Relaxed structures: MgAl2S4

In MgAl2S4, every Al atom was replaced by Sc or In. Each began in the structure of MgAl2S4, and the atoms and the lattice relaxed within its symmetry.

MgAl2S4 (R-3m), relaxed in HSE06+D3 (VASP):
{"group": "R-3m", "cell": {"a": 3.675, "c": 36.998}, "sites": [["Al", "6c", 0, 0, 0.2382], ["Mg", "3a", 0, 0, 0], ["S", "6c", 0, 0, 0.1209], ["S", "6c", 0, 0, 0.2963]]}

MgAl2S4 (R-3m), relaxed in rev-vdW-DF2 (VASP):
{"group": "R-3m", "cell": {"a": 3.695, "c": 36.572}, "sites": [["Al", "6c", 0, 0, 0.2365], ["Mg", "3a", 0, 0, 0], ["S", "6c", 0, 0, 0.1234], ["S", "6c", 0, 0, 0.2958]]}

MgAl2S4 (R-3m), relaxed in vdW-DF3-opt2 (Quantum ESPRESSO):
{"group": "R-3m", "cell": {"a": 3.695, "c": 36.498}, "sites": [["Al", "6c", 0, 0, 0.2363], ["Mg", "3a", 0, 0, 0], ["S", "6c", 0, 0, 0.1236], ["S", "6c", 0, 0, 0.2957]]}

MgAl2S4 (R-3m), relaxed in r2SCAN+rVV10 (VASP):
{"group": "R-3m", "cell": {"a": 3.68, "c": 36.518}, "sites": [["Al", "6c", 0, 0, 0.2366], ["Mg", "3a", 0, 0, 0], ["S", "6c", 0, 0, 0.1227], ["S", "6c", 0, 0, 0.2956]]}

MgAl2S4 (R-3m), relaxed in LDA (SIESTA):
{"group": "R-3m", "cell": {"a": 3.661, "c": 36.191}, "sites": [["Al", "6c", 0, 0, 0.2359], ["Mg", "3a", 0, 0, 0], ["S", "6c", 0, 0, 0.1246], ["S", "6c", 0, 0, 0.2957]]}

MgSc2S4 (R-3m), relaxed in rev-vdW-DF2 (VASP):
{"group": "R-3m", "cell": {"a": 4.024, "c": 35.129}, "sites": [["Mg", "3a", 0, 0, 0], ["S", "6c", 0, 0, 0.1275], ["S", "6c", 0, 0, 0.2965], ["Sc", "6c", 0, 0, 0.2297]]}

MgSc2S4 (R-3m), relaxed in r2SCAN+rVV10 (VASP):
{"group": "R-3m", "cell": {"a": 3.997, "c": 35.893}, "sites": [["Mg", "3a", 0, 0, 0], ["S", "6c", 0, 0, 0.1263], ["S", "6c", 0, 0, 0.2971], ["Sc", "6c", 0, 0, 0.2318]]}

MgIn2S4 (R-3m), relaxed in rev-vdW-DF2 (VASP):
{"group": "R-3m", "cell": {"a": 3.912, "c": 37.904}, "sites": [["In", "6c", 0, 0, 0.2363], ["Mg", "3a", 0, 0, 0], ["S", "6c", 0, 0, 0.1273], ["S", "6c", 0, 0, 0.2995]]}

MgIn2S4 (R-3m), relaxed in r2SCAN+D3(BJ) (VASP):
{"group": "R-3m", "cell": {"a": 3.889, "c": 37.816}, "sites": [["In", "6c", 0, 0, 0.2365], ["Mg", "3a", 0, 0, 0], ["S", "6c", 0, 0, 0.1265], ["S", "6c", 0, 0, 0.2993]]}

MgIn2S4 (R-3m), relaxed in vdW-DF3-opt2 (Quantum ESPRESSO):
{"group": "R-3m", "cell": {"a": 3.908, "c": 37.777}, "sites": [["In", "6c", 0, 0, 0.236], ["Mg", "3a", 0, 0, 0], ["S", "6c", 0, 0, 0.1276], ["S", "6c", 0, 0, 0.2994]]}

MgIn2S4 (R-3m), relaxed in r2SCAN+rVV10 (VASP):
{"group": "R-3m", "cell": {"a": 3.893, "c": 37.797}, "sites": [["In", "6c", 0, 0, 0.2363], ["Mg", "3a", 0, 0, 0], ["S", "6c", 0, 0, 0.1268], ["S", "6c", 0, 0, 0.2992]]}

MgIn2S4 (R-3m), relaxed in LDA (SIESTA):
{"group": "R-3m", "cell": {"a": 3.875, "c": 37.189}, "sites": [["In", "6c", 0, 0, 0.2354], ["Mg", "3a", 0, 0, 0], ["S", "6c", 0, 0, 0.1288], ["S", "6c", 0, 0, 0.2993]]}

MgSc2S4 (R-3m), held on the lattice of MgAl2S4, relaxed in HSE06+D3 (VASP):
{"group": "R-3m", "cell": {"a": 3.675, "c": 37.004}, "sites": [["Mg", "3a", 0, 0, 0], ["S", "6c", 0, 0, 0.1296], ["S", "6c", 0, 0, 0.2968], ["Sc", "6c", 0, 0, 0.2343]]}

MgSc2S4 (R-3m), held on the lattice of MgAl2S4, relaxed in rev-vdW-DF2 (VASP):
{"group": "R-3m", "cell": {"a": 3.695, "c": 36.571}, "sites": [["Mg", "3a", 0, 0, 0], ["S", "6c", 0, 0, 0.1308], ["S", "6c", 0, 0, 0.2964], ["Sc", "6c", 0, 0, 0.2331]]}

MgSc2S4 (R-3m), held on the lattice of MgAl2S4, relaxed in r2SCAN+D3(BJ) (VASP):
{"group": "R-3m", "cell": {"a": 3.672, "c": 36.533}, "sites": [["Mg", "3a", 0, 0, 0], ["S", "6c", 0, 0, 0.1306], ["S", "6c", 0, 0, 0.2966], ["Sc", "6c", 0, 0, 0.2334]]}

MgSc2S4 (R-3m), held on the lattice of MgAl2S4, relaxed in r2SCAN+rVV10 (VASP):
{"group": "R-3m", "cell": {"a": 3.68, "c": 36.552}, "sites": [["Mg", "3a", 0, 0, 0], ["S", "6c", 0, 0, 0.1306], ["S", "6c", 0, 0, 0.2966], ["Sc", "6c", 0, 0, 0.2334]]}
